Orthorhombic Hf2AlO5 from first principles

This crystal was modelled from Ti2AlO5 (Cmcm) by replacing Ti by Hf.

The geometry is from r2SCAN (VASP, 520 eV cutoff) under symmetry constraints. Values from PBEsol (GPAW) and the machine-learned potential MACE-MPA-0 follow a separate relaxation.

Computing times, on virtual CPUs of a shared Intel Xeon server
Method | k-points | One run
r2SCAN (VASP) | 10×10×4 | not given
PBEsol (GPAW) | 10×10×4 | 14 min on 8 CPUs
HSE06 (VASP) | 10×10×4 | not given
MACE-MPA-0 | n/a | under 1 s on 1 CPU
One run is the wall time to compute the 16-atom cell from scratch, at fixed geometry with those k-points, plus any analysis of its bands, orbitals and charges, which differs between methods. HSE06 (VASP) takes its exact exchange from every second k-point along each axis.

The density of states is a broadened average over interpolated bands, and can be 20% or more from the value at the Fermi level itself.

Formation energy (eV/atom): r2SCAN gives −3.446, PBEsol gives −3.126, MACE-MPA-0 gives −3.331
Volume per atom (Å³): r2SCAN gives 12.17, PBEsol gives 12.31, MACE-MPA-0 gives 12.60
Density of states within 0.4 eV of E_F (states/eV per atom): r2SCAN gives 0.18, PBEsol gives 0.20

It has no band gap in r2SCAN, and the states at the Fermi level are mainly Hf d. It has none in HSE06 either.

At 0 K, MACE-MPA-0 finds almost no stiffness against one strain.

Orthorhombic, Cmcm (No. 63), with a = 3.820 Å, b = 10.513 Å, c = 9.698 Å
O 4c (0, 0.2764, 1/4), 8f (0, 0.0590, 0.614), 8f (0, 0.6976, 0.088)
Al 4c (0, 0.1784, 3/4)
Hf 8f (0, 0.1314, 0.084)